Relaxed structures from a DFT study of GaAs (F-43m) with S on 3.12% of the As sites (6.9×10²⁰ cm⁻³); periodic array of neutral dopants, at the undoped r2SCAN lattice

They can include metastable forms, forms that only their symmetry keeps from distorting, and reference structures, such as a clean host or a free molecule. Many lattices were held, and may come from another functional.

A doped cell (31 As, 32 Ga and 1 S atoms), relaxed in r2SCAN on the undoped crystal's lattice:
64
Lattice="11.336 0 0 0 11.336 0 0 0 11.336" pbc="T T T"
Ga 2.832 2.836 0.003
Ga 0.004 5.665 0.003
Ga 2.834 8.502 0
Ga 8.5 8.503 0.002
Ga 5.671 11.332 0.004
As 1.409 1.405 1.424
As 7.091 1.432 1.423
As 9.905 4.245 1.423
As 4.249 4.252 1.417
As 1.416 7.085 1.417
As 7.084 7.087 1.417
As 4.252 9.919 1.418
As 9.931 9.926 1.424
Ga 2.843 0.001 2.834
Ga 0.013 2.849 2.82
Ga 5.657 2.835 2.833
Ga 2.831 5.667 2.83
Ga 8.502 5.679 2.832
Ga 0 8.495 2.835
Ga 5.67 8.506 2.832
Ga 8.487 11.323 2.818
S 9.92 1.416 4.249
As 7.092 4.244 4.236
As 1.411 9.926 4.238
As 4.25 1.418 4.252
As 1.41 4.245 4.263
As 4.25 7.085 4.251
As 9.919 7.087 4.252
As 7.092 9.926 4.263
Ga 2.842 2.836 5.67
Ga 8.488 2.847 5.679
Ga 0.003 5.679 5.668
Ga 5.672 5.663 5.669
Ga 2.831 8.505 5.672
Ga 8.499 8.493 5.67
Ga 0.014 11.322 5.683
Ga 5.658 11.334 5.669
As 1.411 1.43 7.079
As 7.093 1.402 7.076
As 9.934 4.242 7.075
As 4.253 4.251 7.086
As 1.419 7.087 7.088
As 7.084 7.082 7.086
As 4.249 9.917 7.087
As 9.905 9.926 7.079
Ga 0.002 2.834 8.512
Ga 5.672 2.833 8.496
Ga 2.837 5.67 8.505
Ga 8.503 5.662 8.495
Ga 0.003 8.506 8.499
Ga 5.667 8.499 8.504
Ga 2.831 11.332 8.501
Ga 8.501 11.334 8.513
As 4.252 1.416 9.92
As 9.918 1.418 9.919
As 1.419 4.252 9.921
As 7.084 4.251 9.914
As 4.251 7.086 9.921
As 9.919 7.084 9.917
As 1.417 9.919 9.918
As 7.084 9.917 9.921
Ga -0.001 0.001 11.328
Ga 8.499 2.837 11.325
Ga 5.669 5.668 11.335
